Relaxed structures: TiFeI6

Sheets with different numbers of (0001) layers were taken from layered TiFeI6, stacked as in the bulk. Each sheet stands free in vacuum, and its atoms and in-plane lattice relaxed.

A sheet of TiFeI6 (R3), 1 layer, spin-polarized, relaxed in rVV10:
8
Lattice="6.9878 0 0 -3.4939 6.0516 0 0 0 16.2271" pbc="T T F"
I 2.267 0.065 6.492
I 5.798 1.93 6.492
I 2.417 4.056 6.492
Ti 0 0 8.114
Fe 3.494 2.017 8.114
I 4.721 0.065 9.736
I 1.19 1.93 9.736
I 4.571 4.056 9.736

A sheet of TiFeI6 (R3), 2 layers, spin-polarized, relaxed in rVV10:
16
Lattice="6.9851 0 0 -3.4925 6.0493 0 0 0 22.7839" pbc="T T F"
I 2.263 0.064 6.479
I 5.798 1.927 6.479
I 2.417 4.058 6.479
Ti 0 0 8.125
Fe 3.493 2.016 8.071
I 4.713 0.052 9.716
I 1.181 1.942 9.716
I 4.584 4.056 9.716
I 2.406 0.016 13.068
I 5.769 2.076 13.068
I 2.303 3.958 13.068
Ti 3.493 2.016 14.656
Fe 0 4.033 14.721
I 4.573 0.028 16.305
I 1.23 2.075 16.305
I 4.675 3.946 16.305
